Relaxed structures: Ti4Ru2Fe4Ir2Zn3Ga

Hydrostatic pressure was applied to Ti4Ru2Fe4Ir2Zn3Ga. The atoms and the lattice relaxed at each pressure.

Ti4Ru2Fe4Ir2Zn3Ga (Fmm2), spin-polarized, relaxed in r2SCAN (VASP) (doubtful):
{"group": "Fmm2", "cell": {"a": 8.439, "b": 8.527, "c": 12.141}, "sites": [["Fe", "8c", 0, 0.2473, 0.4997], ["Fe", "8d", 0.2495, 0, 0.2512], ["Ga", "4a", 0, 0, 0.6289], ["Ir", "8d", 0.2452, 0, 0.5014], ["Ru", "8c", 0, 0.2495, 0.2487], ["Ti", "4a", 0, 0, 0.3671], ["Ti", "4a", 0, 0, 0.8756], ["Ti", "8b", 0.25, 0.25, 0.1261], ["Zn", "4a", 0, 0, 0.1249], ["Zn", "8b", 0.25, 0.25, 0.3746]]}

Ti4Ru2Fe4Ir2Zn3Ga (Fmm2), at 2 GPa, spin-polarized, relaxed in r2SCAN (VASP) (doubtful):
{"group": "Fmm2", "cell": {"a": 8.429, "b": 8.51, "c": 12.034}, "sites": [["Fe", "8c", 0, 0.2474, 0.4997], ["Fe", "8d", 0.2494, 0, 0.2511], ["Ga", "4a", 0, 0, 0.6288], ["Ir", "8d", 0.2454, 0, 0.5015], ["Ru", "8c", 0, 0.2494, 0.2488], ["Ti", "4a", 0, 0, 0.3672], ["Ti", "4a", 0, 0, 0.8754], ["Ti", "8b", 0.25, 0.25, 0.1263], ["Zn", "4a", 0, 0, 0.1248], ["Zn", "8b", 0.25, 0.25, 0.3746]]}

Ti4Ru2Fe4Ir2Zn3Ga (Fmm2), at 2 GPa, spin-polarized, relaxed in PBEsol (VASP):
{"group": "Fmm2", "cell": {"a": 8.354, "b": 8.358, "c": 11.808}, "sites": [["Fe", "8c", 0, 0.2498, 0.5002], ["Fe", "8d", 0.2498, 0, 0.75], ["Ga", "4a", 0, 0, 0.6266], ["Ir", "8d", 0.2489, 0, 0.5004], ["Ru", "8c", 0, 0.2488, 0.7493], ["Ti", "4a", 0, 0, 0.3711], ["Ti", "4a", 0, 0, 0.8734], ["Ti", "8b", 0.25, 0.25, 0.1276], ["Zn", "4a", 0, 0, 0.1261], ["Zn", "8b", 0.25, 0.25, 0.3739]]}

Ti4Ru2Fe4Ir2Zn3Ga (Fmm2), at 4 GPa, spin-polarized, relaxed in r2SCAN (VASP):
{"group": "Fmm2", "cell": {"a": 8.417, "b": 8.425, "c": 11.952}, "sites": [["Fe", "8c", 0, 0.2499, 0.2496], ["Fe", "8d", 0.2462, 0, 0.0004], ["Ga", "4a", 0, 0, 0.8706], ["Ir", "8c", 0, 0.2452, 0.999], ["Ru", "8d", 0.2497, 0, 0.251], ["Ti", "4a", 0, 0, 0.1354], ["Ti", "4a", 0, 0, 0.627], ["Ti", "8b", 0.25, 0.25, 0.3688], ["Zn", "4a", 0, 0, 0.3756], ["Zn", "8b", 0.25, 0.25, 0.1268]]}

Ti4Ru2Fe4Ir2Zn3Ga (Fmm2), at 4 GPa, spin-polarized, relaxed in PBEsol (VASP):
{"group": "Fmm2", "cell": {"a": 8.328, "b": 8.332, "c": 11.776}, "sites": [["Fe", "8c", 0, 0.2499, 0.5002], ["Fe", "8d", 0.2498, 0, 0.75], ["Ga", "4a", 0, 0, 0.6266], ["Ir", "8d", 0.2489, 0, 0.5004], ["Ru", "8c", 0, 0.2488, 0.7494], ["Ti", "4a", 0, 0, 0.3711], ["Ti", "4a", 0, 0, 0.8733], ["Ti", "8b", 0.25, 0.25, 0.1277], ["Zn", "4a", 0, 0, 0.126], ["Zn", "8b", 0.25, 0.25, 0.3739]]}

Ti4Ru2Fe4Ir2Zn3Ga (Fmm2), at 6 GPa, spin-polarized, relaxed in r2SCAN (VASP):
{"group": "Fmm2", "cell": {"a": 8.387, "b": 8.396, "c": 11.917}, "sites": [["Fe", "8c", 0, 0.2499, 0.2497], ["Fe", "8d", 0.2462, 0, 0.0004], ["Ga", "4a", 0, 0, 0.8706], ["Ir", "8c", 0, 0.2453, 0.9991], ["Ru", "8d", 0.2498, 0, 0.251], ["Ti", "4a", 0, 0, 0.1354], ["Ti", "4a", 0, 0, 0.6272], ["Ti", "8b", 0.25, 0.25, 0.3687], ["Zn", "4a", 0, 0, 0.3755], ["Zn", "8b", 0.25, 0.25, 0.1268]]}

Ti4Ru2Fe4Ir2Zn3Ga (Fmm2), at 6 GPa, spin-polarized, relaxed in PBEsol (VASP):
{"group": "Fmm2", "cell": {"a": 8.304, "b": 8.308, "c": 11.742}, "sites": [["Fe", "8c", 0, 0.2499, 0.5002], ["Fe", "8d", 0.2498, 0, 0.75], ["Ga", "4a", 0, 0, 0.6265], ["Ir", "8d", 0.249, 0, 0.5004], ["Ru", "8c", 0, 0.2489, 0.7494], ["Ti", "4a", 0, 0, 0.3711], ["Ti", "4a", 0, 0, 0.8734], ["Ti", "8b", 0.25, 0.25, 0.1276], ["Zn", "4a", 0, 0, 0.126], ["Zn", "8b", 0.25, 0.25, 0.374]]}
